Relaxed structures: CdSnAs2

Biaxial strain was applied to CdSnAs2 in the (001) plane. Positive strain is tensile. The atoms and the rest of the lattice relaxed, so that the only stress is the imposed one.

CdSnAs2 (P-4m2), relaxed in mBEEF (VASP):
{"group": "P-4m2", "cell": {"a": 4.29, "c": 6.209}, "sites": [["As", "2g", 0, 0.5, 0.2489], ["Cd", "1a", 0, 0, 0], ["Sn", "1c", 0.5, 0.5, 0.5]]}

CdSnAs2 (P-4m2), -1.2% biaxial strain in the (001) plane, relaxed in r2SCAN (VASP):
{"group": "P-4m2", "cell": {"a": 4.227, "c": 6.28}, "sites": [["As", "2g", 0, 0.5, 0.2497], ["Cd", "1a", 0, 0, 0], ["Sn", "1c", 0.5, 0.5, 0.5]]}

CdSnAs2 (P-4m2), -1.2% biaxial strain in the (001) plane, relaxed in PBEsol (VASP):
{"group": "P-4m2", "cell": {"a": 4.222, "c": 6.219}, "sites": [["As", "2g", 0, 0.5, 0.2466], ["Cd", "1a", 0, 0, 0], ["Sn", "1c", 0.5, 0.5, 0.5]]}

CdSnAs2 (P-4m2), -1.2% biaxial strain in the (001) plane, relaxed in mBEEF (VASP):
{"group": "P-4m2", "cell": {"a": 4.239, "c": 6.276}, "sites": [["As", "2g", 0, 0.5, 0.2497], ["Cd", "1a", 0, 0, 0], ["Sn", "1c", 0.5, 0.5, 0.5]]}

CdSnAs2 (P-4m2), +1.2% biaxial strain in the (001) plane, relaxed in r2SCAN (VASP):
{"group": "P-4m2", "cell": {"a": 4.33, "c": 6.115}, "sites": [["As", "2g", 0, 0.5, 0.2477], ["Cd", "1a", 0, 0, 0], ["Sn", "1c", 0.5, 0.5, 0.5]]}

CdSnAs2 (P-4m2), +1.2% biaxial strain in the (001) plane, relaxed in PBEsol (VASP):
{"group": "P-4m2", "cell": {"a": 4.325, "c": 6.047}, "sites": [["As", "2g", 0, 0.5, 0.2445], ["Cd", "1a", 0, 0, 0], ["Sn", "1c", 0.5, 0.5, 0.5]]}

CdSnAs2 (P-4m2), +1.2% biaxial strain in the (001) plane, relaxed in mBEEF (VASP):
{"group": "P-4m2", "cell": {"a": 4.342, "c": 6.121}, "sites": [["As", "2g", 0, 0.5, 0.2478], ["Cd", "1a", 0, 0, 0], ["Sn", "1c", 0.5, 0.5, 0.5]]}

CdSnAs2 (P-4m2), +2.4% biaxial strain in the (001) plane, relaxed in r2SCAN (VASP):
{"group": "P-4m2", "cell": {"a": 4.381, "c": 6.03}, "sites": [["As", "2g", 0, 0.5, 0.2466], ["Cd", "1a", 0, 0, 0], ["Sn", "1c", 0.5, 0.5, 0.5]]}

CdSnAs2 (P-4m2), +2.4% biaxial strain in the (001) plane, relaxed in PBEsol (VASP):
{"group": "P-4m2", "cell": {"a": 4.376, "c": 5.954}, "sites": [["As", "2g", 0, 0.5, 0.2434], ["Cd", "1a", 0, 0, 0], ["Sn", "1c", 0.5, 0.5, 0.5]]}

CdSnAs2 (P-4m2), +2.4% biaxial strain in the (001) plane, relaxed in mBEEF (VASP):
{"group": "P-4m2", "cell": {"a": 4.393, "c": 6.037}, "sites": [["As", "2g", 0, 0.5, 0.2467], ["Cd", "1a", 0, 0, 0], ["Sn", "1c", 0.5, 0.5, 0.5]]}

CdSnAs2 (P-4m2), +2.4% biaxial strain in the (001) plane, other dimensions held, relaxed in r2SCAN (VASP):
{"group": "P-4m2", "cell": {"a": 4.381, "c": 6.198}, "sites": [["As", "2g", 0, 0.5, 0.2483], ["Cd", "1a", 0, 0, 0], ["Sn", "1c", 0.5, 0.5, 0.5]]}

CdSnAs2 (P-4m2), +2.4% biaxial strain in the (001) plane, other dimensions held, relaxed in PBEsol (VASP):
{"group": "P-4m2", "cell": {"a": 4.376, "c": 6.134}, "sites": [["As", "2g", 0, 0.5, 0.245], ["Cd", "1a", 0, 0, 0], ["Sn", "1c", 0.5, 0.5, 0.5]]}

CdSnAs2 (P-4m2), +2.4% biaxial strain in the (001) plane, other dimensions held, relaxed in mBEEF (VASP):
{"group": "P-4m2", "cell": {"a": 4.393, "c": 6.209}, "sites": [["As", "2g", 0, 0.5, 0.2487], ["Cd", "1a", 0, 0, 0], ["Sn", "1c", 0.5, 0.5, 0.5]]}
